Trigonal ZrTiAs2 from first principles

ZrTiAs2 was modelled from ZrTiAs2 (P-6m2; itself made from ZrAs by substitution) by rearranging the Ti and Zr atoms into a pattern of space group P3m1.

We optimised the atoms and lattice with plane-wave PBEsol in VASP, keeping the symmetry. For comparison we relaxed it with the machine-learned potential PET-OMat-S.

Computing times, on virtual CPUs of a shared server
Method | k-points | One run
PBEsol (VASP) | 11×11×2 | 2.5 min on 8 CPUs
PET-OMat-S | n/a | under 1 s on 1 CPU
One run is the wall time to compute the 16-atom cell from scratch, at fixed geometry with those k-points, plus any analysis of its bands, orbitals and charges, which differs between methods.

The density of states is a broadened average over interpolated bands, and can be 20% or more from the value at the Fermi level itself. The k-mesh alone can make changes of about 3% in the density of states, so its trend here is hardly resolved.

Property | Method and value
Formation energy (eV/atom) | PBEsol gives −1.092, PET-OMat-S gives −1.022
Volume per atom (Å³) | PBEsol gives 18.36, PET-OMat-S gives 19.02
Bulk modulus (GPa) | PET-OMat-S gives 116
Density of states within 0.4 eV of E_F (states/eV per atom) | PBEsol gives 0.43

It has no band gap in PBEsol, and the states at the Fermi level are mainly Ti d and Zr d. Local-orbital BLYP in the program SIESTA disagrees on the density of states within 0.4 eV of E_F, giving 0.56 states/eV per atom.

At 0 K, PET-OMat-S finds no imaginary vibration in a supercell of 64 atoms.

Trigonal, P3m1 (No. 156), with a = 3.699 Å, c = 24.785 Å
Ti 1a (0, 0, 0.4311), 1a (0, 0, 0.9315), 1b (1/3, 2/3, 0.1812), 1b (1/3, 2/3, 0.8222)
Zr 1a (0, 0, 0.0645), 1a (0, 0, 0.5645), 1b (1/3, 2/3, 0.6890), 1b (1/3, 2/3, 0.3144)
As 1c (2/3, 1/3, 0.3778), 1c (2/3, 1/3, 0.8769), 1c (2/3, 1/3, 0.1279), 1c (2/3, 1/3, 0.6268), 1a (0, 0, 0.2443), 1a (0, 0, 0.7595), 1b (1/3, 2/3, 0.9943), 1b (1/3, 2/3, 0.4941)